Relaxed structures: TaMoS2Se2

In TaMoS2Se2, one S atom in 8 was replaced by P or Bi. All runs used one cell of 24 atoms, in which the atoms and the lattice relaxed.

P substituting for S in TaMoS2Se2 (P-6m2), 1 in 8, relaxed in PBE+D3(BJ) (VASP):
{"group": "P3m1", "cell": {"a": 6.59, "c": 12.213}, "sites": [["Mo", "1a", 0, 0, 0.9997], ["Mo", "3d", 0.5, 0.0001, 0.0008], ["P", "1a", 0, 0, 0.3681], ["S", "1a", 0, 0, 0.6298], ["S", "3d", 0.0003, 0.5001, 0.3716], ["S", "3d", 0.0003, 0.5002, 0.6281], ["Se", "1b", "1/3", "2/3", 0.1371], ["Se", "1b", "1/3", "2/3", 0.8644], ["Se", "3d", 0.3314, 0.1657, 0.1371], ["Se", "3d", 0.334, 0.167, 0.864], ["Ta", "1b", "1/3", "2/3", 0.5008], ["Ta", "3d", 0.3292, 0.1646, 0.4984]]}

Bi substituting for S in TaMoS2Se2 (P-6m2), 1 in 8, relaxed in PBE+D3(BJ) (VASP):
{"group": "P3m1", "cell": {"a": 6.526, "c": 12.849}, "sites": [["Bi", "1a", 0, 0, 0.3294], ["Mo", "1a", 0, 0, 0.9936], ["Mo", "3d", 0.0019, 0.501, 0.9923], ["S", "1a", 0, 0, 0.6379], ["S", "3d", 0.0022, 0.5011, 0.3869], ["S", "3d", 0.502, 0.0039, 0.6343], ["Se", "1b", "1/3", "2/3", 0.1251], ["Se", "1b", "1/3", "2/3", 0.8609], ["Se", "3d", 0.3324, 0.1662, 0.862], ["Se", "3d", 0.3365, 0.1683, 0.1231], ["Ta", "1b", "1/3", "2/3", 0.5106], ["Ta", "3d", 0.3272, 0.1636, 0.5154]]}
